HfZr2Ga2 (P4/mbm)

The starting structure is a calculated one from the Alexandria database (agm002978893).

r2SCAN: meta-GGA DFT (our DFT code), gave the structure
HSE06: hybrid DFT (our DFT code), at the r2SCAN geometry
PBEsol: plane-wave DFT (our DFT code), relaxed for itself
SevenNet-l3i5: machine-learned potential, relaxed for itself

Computing times, on virtual CPUs of a shared AMD EPYC server
Method | k-points | One run
r2SCAN (our DFT code) | 4×4×8 | 87 s on 1 CPU
r2SCAN (VASP) | 4×4×8 | not given
PBEsol (our DFT code) | 4×4×8 | 52 s on 1 CPU
v2-sregTM (VASP) | 4×4×8 | not given
r2SCAN+SOC (our DFT code) | 4×4×8 | 1.8 min on 2 CPUs
HSE06 (our DFT code) | 4×4×8 | 76 s on 6 CPUs
SevenNet-l3i5 | n/a | under 1 s on 1 CPU
One run is the wall time to compute the 10-atom cell from scratch, at fixed geometry with those k-points, plus any analysis of its bands, orbitals and charges, which differs between methods.

HSE06 tends to make a metal's bands too wide and its moments too large, so a GGA is often nearer to measurement. The density of states is a broadened average over interpolated bands, and can be 20% or more from the value at the Fermi level itself.

The crystal is tetragonal (P4/mbm). Its primitive cell in JSON:
{"lattice_angstrom": [[7.266, 0.0, 0.0], [0.0, 7.266, 0.0], [0.0, 0.0, 3.7252]], "species": ["Ga", "Ga", "Ga", "Ga", "Zr", "Zr", "Zr", "Zr", "Hf", "Hf"], "fractional": [[0.3758, 0.8758, 0.0], [0.6242, 0.1242, 0.0], [0.1242, 0.3758, 0.0], [0.8758, 0.6242, 0.0], [0.1757, 0.6757, 0.5], [0.8243, 0.3243, 0.5], [0.3243, 0.1757, 0.5], [0.6757, 0.8243, 0.5], [0.0, 0.0, 0.0], [0.5, 0.5, 0.0]]}

At 0 K, PBEsol finds no imaginary vibration at the zone centre.

Property | r2SCAN | HSE06 | PBEsol | SevenNet-l3i5
Formation energy (eV/atom) | −0.601 | n/a | −0.572 | −0.535
Volume per atom (Å³) | 19.67 | n/a | 19.13 | 19.93
Bulk modulus (GPa) | n/a | n/a | 126 | 123
Density of states at E_F (states/eV per atom) | 1.08 | 0.92 | 1.08 | n/a
Shear modulus (GPa) | n/a | n/a | 76 | 32
Debye temperature from elasticity (K) | n/a | n/a | 365 | 243

It has no band gap in r2SCAN, and the states at the Fermi level are mainly Zr d and Hf d. It has none in HSE06 either.